MgYZnGa (F-43m)

This crystal was built from MgYAuGa (F-43m) by replacing Au by Zn.

The geometry is from r2SCAN (500 eV cutoff) under symmetry constraints. Values from PBEsol, the machine-learned potential PET-MAD-S 1.6 and r2SCAN+D3(BJ) follow a separate relaxation.

Computing times, on virtual CPUs of a shared AMD EPYC server
Method | k-points | One run
r2SCAN | 10×10×10 | 33 s on 1 CPU
PBEsol | 10×10×10 | 22 s on 1 CPU
r2SCAN+D3(BJ) | 10×10×10 | 16 s on 1 CPU
HSE06 | 10×10×10 | 76 s on 8 CPUs
PET-MAD-S 1.6 | n/a | under 1 s on 1 CPU
One run is the wall time to compute the 4-atom cell from scratch, at fixed geometry with those k-points, plus any analysis of its bands, orbitals and charges, which differs between methods.

The crystal is cubic (F-43m). Its primitive cell in POSCAR format:
MgYZnGa
1.0
0 3.418 3.418
3.418 0 3.418
3.418 3.418 0
Mg Ga Y Zn
1 1 1 1
Direct
0.5 0.5 0.5
0.25 0.25 0.25
0 0 0
0.75 0.75 0.75

Property | r2SCAN | PBEsol | PET-MAD-S 1.6 | r2SCAN+D3(BJ)
Formation energy (eV/atom) | −0.423 | −0.407 | −0.428 | −0.436
Volume per atom (Å³) | 19.97 | 19.49 | 19.97 | 19.53
Bulk modulus (GPa) | n/a | 65 | 61 | n/a
Shear modulus (GPa) | n/a | 37 | 27 | n/a
Debye temperature from elasticity (K) | n/a | 327 | 281 | n/a
Highest TO phonon at Γ (cm⁻¹) | 215 | 217 | 212 | n/a

It has no band gap in r2SCAN. It has none in HSE06 either.

At 0 K, r2SCAN finds no imaginary vibration at the zone centre.